Hexagonal KCuTe from first principles

The starting structure is a calculated one from the Alexandria database (agm003161096).

Structure relaxed by r2SCAN in the program VASP. Also run on that structure: G0W0@PBEsol (VASP).

Computing times, on virtual CPUs of a shared Intel Xeon server
Method | k-points | One run
r2SCAN (VASP) | 7×7×5 | not given
SCAN (GPAW) | 7×7×5 | 1.8 min on 2 CPUs
TASK (GPAW) | 7×7×5 | 56 s on 2 CPUs
CAM-B3LYP (VASP) | 4×4×3 | not given
HSE06 (VASP) | 4×4×3 | not given
G0W0@PBEsol (VASP) | 5×5×4 | not given
evGW0@r2SCAN (VASP) | 3×3×2 | not given
RPA@r2SCAN (VASP) | n/a | not given
One run is the wall time to compute the 3-atom cell from scratch, at fixed geometry with those k-points, plus any analysis of its bands, orbitals and charges, which differs between methods. The RPA's time for a cell covers about twenty starts of its program, on the primitive cell and several k-meshes, which count as one run.

The G0W0@PBEsol gap is rough, as its basis and k-mesh aren't fully converged. Spin-orbit coupling is left out of the properties listed below, though the crystal holds Te. For the thermal conductivity, force constants were fitted to randomly displaced supercells, with k-meshes of their own, for the phonons' Boltzmann equation with three-phonon, four-phonon and isotope scattering. The crystal is perfect, ordered and at its 0 K volume, and conduction and scattering by electrons are left out. With r2SCAN or PBEsol, half of about 90 measured crystals came within a fifth and nine in ten within a factor of 2, not counting the softest and most anharmonic, for which no value is given. Where no program gave Born charges under r2SCAN, PBEsol's were used, which in eleven tests changed a value by up to 4%.

Method | Band gap (eV) | Formation energy (eV/atom) | Volume per atom (Å³) | Mean lattice thermal conductivity at 300 K (W/(m K))
r2SCAN | 0.96 | −0.706 | 28.81 | 3.23
G0W0@PBEsol | 1.33 | n/a | n/a | n/a

In r2SCAN the gap is indirect; the valence edge is mainly Cu d and Te p; the conduction edge is mainly Te s and Cu s. The self-consistent evGW0@r2SCAN in the program VASP gives a band gap of 1.45 eV. CAM-B3LYP typically makes a semiconductor's gap 2.5 eV too wide. The hybrid CAM-B3LYP in the program VASP disagrees on the band gap, giving 4.18 eV. All-electron LDA in the program Elk disagrees on the band gap, giving 0.41 eV.

A sample of this composition has been made, with a cell that fits P63/mmc (quoted by Parveen et al., 2018).

At 0 K, r2SCAN finds no imaginary vibration at the zone centre. The RPA's numerical error is about 5 meV per atom in a crystal with a clear gap and 15 in one without, or at times three times that, so it doesn't resolve smaller differences. In RPA@r2SCAN (VASP), at the r2SCAN geometry, this crystal's formation energy from the elements is −0.745 eV/atom.

The crystal is hexagonal (P-6m2). Its primitive cell in extended XYZ format, in Å:
3
Lattice="4.4315 0 0 -2.2158 3.8378 0 0 0 5.0823" pbc="T T T"
K 0 0 0
Cu 0 2.559 2.541
Te 2.216 1.279 2.541